Relaxed structures: YScTa2O8

In YScTa2O8, one Sc atom in 4 was replaced by Zr or Hf. All runs used one cell of 48 atoms, in which the atoms and the lattice relaxed.

YScTa2O8 (P2), relaxed in r2SCAN:
{"group": "P2", "cell": {"a": 4.967, "b": 5.676, "c": 5.19, "beta": 93.26}, "sites": [["O", "2e", 0.2394, 0.1164, 0.3398], ["O", "2e", 0.2414, 0.8955, 0.8612], ["O", "2e", 0.2701, 0.4015, 0.7959], ["O", "2e", 0.2986, 0.5939, 0.2979], ["Sc", "1a", 0, 0.1902, 0], ["Ta", "1c", 0.5, 0.6809, 0], ["Ta", "1d", 0.5, 0.3173, 0.5], ["Y", "1b", 0, 0.7971, 0.5]]}

Zr substituting for Sc in YScTa2O8 (P2), 1 in 4, spin-polarized, relaxed in r2SCAN:
{"group": "C2", "cell": {"a": 13.877, "b": 11.259, "c": 9.982, "beta": 131.73}, "sites": [["O", "4c", 0.066, 0.9526, 0.1843], ["O", "4c", 0.0691, 0.9519, 0.6901], ["O", "4c", 0.0701, 0.4514, 0.6912], ["O", "4c", 0.0725, 0.4484, 0.1925], ["O", "4c", 0.1009, 0.7027, 0.2327], ["O", "4c", 0.1037, 0.2038, 0.7384], ["O", "4c", 0.1088, 0.7062, 0.7407], ["O", "4c", 0.1094, 0.2005, 0.2442], ["O", "4c", 0.1354, 0.2889, 0.9956], ["O", "4c", 0.1438, 0.7953, 0.4941], ["O", "4c", 0.1484, 0.2951, 0.4996], ["O", "4c", 0.1527, 0.7984, 0.0006], ["O", "4c", 0.1691, 0.5556, 0.5479], ["O", "4c", 0.1694, 0.0563, 0.0521], ["O", "4c", 0.1708, 0.5536, 0.049], ["O", "4c", 0.1716, 0.0549, 0.5539], ["Sc", "2a", 0, 0.5898, 0], ["Sc", "2b", 0, 0.0956, 0.5], ["Sc", "2b", 0, 0.5994, 0.5], ["Ta", "4c", 0.0015, 0.3419, 0.2535], ["Ta", "4c", 0.0019, 0.8423, 0.7523], ["Ta", "4c", 0.245, 0.6569, 0.4902], ["Ta", "4c", 0.2492, 0.1587, 0.997], ["Y", "4c", 0.2478, 0.891, 0.7495], ["Y", "4c", 0.2499, 0.3978, 0.7486], ["Zr", "2a", 0, 0.1067, 0]]}

Zr substituting for Sc in YScTa2O8 (P2), 1 in 4, spin-polarized, relaxed in PBE:
{"group": "C2", "cell": {"a": 14.06, "b": 11.525, "c": 9.981, "beta": 131.97}, "sites": [["O", "4c", 0.0653, 0.9472, 0.184], ["O", "4c", 0.0681, 0.947, 0.6887], ["O", "4c", 0.0688, 0.4469, 0.6889], ["O", "4c", 0.07, 0.4449, 0.1899], ["O", "4c", 0.0984, 0.6984, 0.234], ["O", "4c", 0.0988, 0.1996, 0.7351], ["O", "4c", 0.1011, 0.1971, 0.2364], ["O", "4c", 0.1013, 0.7012, 0.7371], ["O", "4c", 0.1468, 0.2967, 0.9999], ["O", "4c", 0.1497, 0.7977, 0.5004], ["O", "4c", 0.1519, 0.298, 0.5011], ["O", "4c", 0.1532, 0.799, 0.0035], ["O", "4c", 0.1705, 0.5596, 0.5508], ["O", "4c", 0.1707, 0.5589, 0.0514], ["O", "4c", 0.1714, 0.059, 0.5531], ["O", "4c", 0.172, 0.0601, 0.0544], ["Sc", "2a", 0, 0.5901, 0], ["Sc", "2b", 0, 0.0926, 0.5], ["Sc", "2b", 0, 0.5961, 0.5], ["Ta", "4c", 0.0001, 0.34, 0.2517], ["Ta", "4c", 0.0011, 0.8382, 0.75], ["Ta", "4c", 0.2471, 0.6594, 0.4941], ["Ta", "4c", 0.2498, 0.1613, 0.9967], ["Y", "4c", 0.2487, 0.8997, 0.7496], ["Y", "4c", 0.2496, 0.4023, 0.7482], ["Zr", "2a", 0, 0.0968, 0]]}

Hf substituting for Sc in YScTa2O8 (P2), 1 in 4, spin-polarized, relaxed in r2SCAN:
{"group": "C2", "cell": {"a": 13.905, "b": 11.311, "c": 9.957, "beta": 131.84}, "sites": [["Hf", "2a", 0, 0.0978, 0], ["O", "4c", 0.0665, 0.9508, 0.183], ["O", "4c", 0.0671, 0.9518, 0.6885], ["O", "4c", 0.07, 0.4504, 0.6913], ["O", "4c", 0.0714, 0.4478, 0.1908], ["O", "4c", 0.1026, 0.1981, 0.2359], ["O", "4c", 0.103, 0.7018, 0.2365], ["O", "4c", 0.1048, 0.2041, 0.7385], ["O", "4c", 0.1052, 0.7045, 0.7391], ["O", "4c", 0.143, 0.2936, 0.9988], ["O", "4c", 0.1471, 0.795, 0.499], ["O", "4c", 0.1478, 0.2956, 0.4964], ["O", "4c", 0.1503, 0.797, 0.0006], ["O", "4c", 0.1688, 0.058, 0.051], ["O", "4c", 0.1699, 0.5555, 0.0485], ["O", "4c", 0.1701, 0.556, 0.5503], ["O", "4c", 0.1715, 0.0563, 0.5527], ["Sc", "2a", 0, 0.5923, 0], ["Sc", "2b", 0, 0.0956, 0.5], ["Sc", "2b", 0, 0.5977, 0.5], ["Ta", "4c", 0.0003, 0.3423, 0.7501], ["Ta", "4c", 0.0004, 0.8404, 0.7499], ["Ta", "4c", 0.2475, 0.6574, 0.4955], ["Ta", "4c", 0.2498, 0.6599, 0.0022], ["Y", "4c", 0.2468, 0.8959, 0.7491], ["Y", "4c", 0.2488, 0.3961, 0.7473]]}

Hf substituting for Sc in YScTa2O8 (P2), 1 in 4, spin-polarized, relaxed in PBE:
{"group": "C2", "cell": {"a": 14.079, "b": 11.545, "c": 9.957, "beta": 131.99}, "sites": [["Hf", "2a", 0, 0.0929, 0], ["O", "4c", 0.0667, 0.946, 0.1838], ["O", "4c", 0.0669, 0.947, 0.6882], ["O", "4c", 0.0689, 0.4462, 0.6896], ["O", "4c", 0.0694, 0.4445, 0.1888], ["O", "4c", 0.0971, 0.1953, 0.2316], ["O", "4c", 0.099, 0.7005, 0.7356], ["O", "4c", 0.0994, 0.6983, 0.2353], ["O", "4c", 0.1008, 0.2004, 0.7367], ["O", "4c", 0.1501, 0.2977, 0.0034], ["O", "4c", 0.1507, 0.2974, 0.4988], ["O", "4c", 0.1518, 0.7985, 0.5026], ["O", "4c", 0.1525, 0.7991, 0.0031], ["O", "4c", 0.1688, 0.061, 0.0509], ["O", "4c", 0.1705, 0.0602, 0.5514], ["O", "4c", 0.1706, 0.5597, 0.0508], ["O", "4c", 0.1709, 0.5598, 0.5523], ["Sc", "2a", 0, 0.5904, 0], ["Sc", "2b", 0, 0.0942, 0.5], ["Sc", "2b", 0, 0.5937, 0.5], ["Ta", "4c", 0.0004, 0.8377, 0.749], ["Ta", "4c", 0.0012, 0.3392, 0.7514], ["Ta", "4c", 0.2476, 0.6597, 0.4959], ["Ta", "4c", 0.2488, 0.6619, 0.0007], ["Y", "4c", 0.2478, 0.4008, 0.7465], ["Y", "4c", 0.2482, 0.9031, 0.749]]}
